Crystal record: NiAs2O4 (P42/mbc)

The starting structure is Materials Project mp-1096784.

Method
VASP relaxed the atoms and the lattice in PBE+U, with PBE PAW potentials (O, Ni_pv, As), a 520 eV cutoff, Gaussian smearing of 0.05 eV, U = 6.2 eV on Ni d and 3×3×4 k-points along the computed cell's own vectors. r2SCAN was run once at that geometry, with no U, from the same starting spins. The spins are collinear and spin–orbit coupling is left out, so no moment has an orbital part. An atom's moment is the part within a sphere round it, so the atoms' moments needn't add up to the cell's. In a test, such moments on V to Ni lay typically 0.2 to 0.4 μB from measured ordered moments. In a test, a search of spin orders like the one below ended with antiparallel spins for three in four known antiferromagnets, and with parallel ones for seven in eight ferromagnets.

Computing times, on virtual CPUs of a shared Intel Xeon server
Method | k-points | Work | Runs | Total CPU time
PBE+U (VASP) | 3×3×4 | 1 cell of 28 atoms, relaxed | 5 | 2.5 h
r2SCAN (VASP) | 3×3×4 | 1 cell of 28 atoms, fixed geometry | 1 | 65 min
A total includes any relaxation, mostly from another method's geometry, and further runs for band edges, spin states, other properties or references, whose cells and meshes can differ.

The PBE+U formation energy is against the pure elements, each relaxed by the same method but with no U on Ni. It includes the fitted corrections of Wang et al. (2021) that the Materials Project uses: −0.687 eV for each O and −2.541 eV for each Ni. In a test on known compounds, such values lay typically 0.05 eV per atom from measured enthalpies, and over 0.18 in one case of ten. It doesn't show whether the crystal is stable against other compounds.

Structure
The crystal is tetragonal (P42/mbc). Its 28-atom cell in JSON:
{"lattice_angstrom": [[8.3524, 0.0, 0.0], [0.0, 8.3524, 0.0], [0.0, 0.0, 5.7762]], "species": ["O", "O", "O", "O", "O", "O", "O", "O", "O", "O", "O", "O", "O", "O", "O", "O", "Ni", "Ni", "Ni", "Ni", "As", "As", "As", "As", "As", "As", "As", "As"], "fractional": [[0.3173, 0.1827, 0.25], [0.1827, 0.6827, 0.75], [0.6827, 0.8173, 0.25], [0.8173, 0.3173, 0.75], [0.6827, 0.8173, 0.75], [0.8173, 0.3173, 0.25], [0.3173, 0.1827, 0.75], [0.1827, 0.6827, 0.25], [0.6352, 0.1062, 0.0], [0.1062, 0.3648, 0.5], [0.3648, 0.8938, 0.0], [0.8938, 0.6352, 0.5], [0.8648, 0.6062, 0.0], [0.1352, 0.3938, 0.0], [0.6062, 0.1352, 0.5], [0.3938, 0.8648, 0.5], [0.5, 0.0, 0.25], [0.0, 0.5, 0.75], [0.5, 0.0, 0.75], [0.0, 0.5, 0.25], [0.171, 0.1858, 0.0], [0.1858, 0.829, 0.5], [0.829, 0.8142, 0.0], [0.8142, 0.171, 0.5], [0.329, 0.6858, 0.0], [0.671, 0.3142, 0.0], [0.6858, 0.671, 0.5], [0.3142, 0.329, 0.5]]}

Spin moments in μB, in the same order of atoms:
PBE+U: 0.02 −0.02 0.02 −0.02 0.02 −0.02 0.02 −0.02 0.05 −0.05 0.05 −0.05 −0.05 −0.05 0.05 0.05 1.79 −1.79 1.79 −1.79 0.00 0.00 0.00 0.00 0.00 0.00 0.00 0.00
r2SCAN: 0.02 −0.02 0.02 −0.02 0.02 −0.02 0.02 −0.02 0.08 −0.08 0.08 −0.08 −0.08 −0.08 0.08 0.08 1.68 −1.68 1.68 −1.68 0.00 0.00 0.00 0.00 0.00 0.00 0.00 0.00

Results
Net spin moment of the 28-atom cell: PBE+U gives 0.00 μB, r2SCAN gives 0.00 μB
Formation energy: PBE+U gives −1.551 eV/atom
Volume: PBE+U gives 14.39 Å³ per atom

In PBE+U the state given has antiparallel spins that cancel, and a gap at the computed k-points. Its spins started with sizes of 3 μB on Ni. The crystal was first relaxed from a start with parallel spins, and two other patterns of signs were then tried at that geometry. The lower lay 5 meV per atom of Ni below the first state, so it was relaxed in its turn and is the one given. The first had parallel spins, with a net moment of 8.00 μB for this cell. So small a difference leaves the true order open. The relaxation kept the symmetry of the atoms and their starting spins. Any distortions of under 0.02 Å were then averaged out.

Experiment
The measured lattice constant a is 8.2277 Å at 293 K (Đorđević et al., 2015), while PBE+U gives 8.352 Å. The measured lattice constant c is 5.612 Å at 293 K (Đorđević et al., 2015), while PBE+U gives 5.776 Å.